Computed properties of HfRh2As2 (P-3m1)

HfRh2As2 was built from HfCo2P2 (P-3m1) by replacing Co by Rh, then replacing P by As.

Method
Structure relaxed by r2SCAN in the program VASP. Relaxed separately: PBEsol (Quantum ESPRESSO) and the machine-learned potential PET-OMat-S.

Computing times, on virtual CPUs of a shared Intel Xeon server
Method | k-points | One run
r2SCAN (VASP) | 12×12×7 | not given
r2SCAN (GPAW) | 12×12×7 | 1.8 min on 6 CPUs
PBEsol (Quantum ESPRESSO) | 12×12×7 | not given
MVS (VASP) | 12×12×7 | not given
PET-OMat-S | n/a | under 1 s on 1 CPU
PBEsol+DMFT (w2dynamics) | 14×14×8 | not given
One run is the wall time to compute the 5-atom cell from scratch, at fixed geometry with those k-points, plus any analysis of its bands, orbitals and charges, which differs between methods. DMFT's k-points and times are for primitive cells, which can have fewer atoms, and one run covers its bands and all the iterations of its loop.

The density of states is a broadened average over interpolated bands, and can be 20% or more from the value at the Fermi level itself.

Structure
The crystal is trigonal (P-3m1). Its primitive cell in extended XYZ format, in Å:
5
Lattice="4.0295 0 0 -2.0148 3.4897 0 0 0 6.0934" pbc="T T T"
As 0 2.326 4.596
As 2.015 1.163 1.498
Rh 0 2.326 2.128
Rh 2.015 1.163 3.966
Hf 0 0 0

Properties
Formation energy (eV/atom): r2SCAN gives −0.727, PBEsol gives −0.644, PET-OMat-S gives −0.602
Volume per atom (Å³): r2SCAN gives 17.14, PBEsol gives 16.92, PET-OMat-S gives 17.59
Bulk modulus (GPa): PET-OMat-S gives 143
Density of states within 0.4 eV of E_F (states/eV per atom): r2SCAN gives 0.50, PBEsol gives 0.53

It has no band gap in r2SCAN. Dynamical mean-field theory (PBEsol+DMFT in w2dynamics; U = 4.5 eV and J = 0.67 eV on Rh d; a static U of 2 eV on As p) describes the paramagnet at 600 K. Such results depend on U and J, and some true Mott insulators stay metals. The paramagnet is a Fermi liquid. It has a mass enhancement of 1.1 and no large unscreened d moment.

Stability
At 0 K, PET-OMat-S finds no imaginary vibration in a supercell of 40 atoms.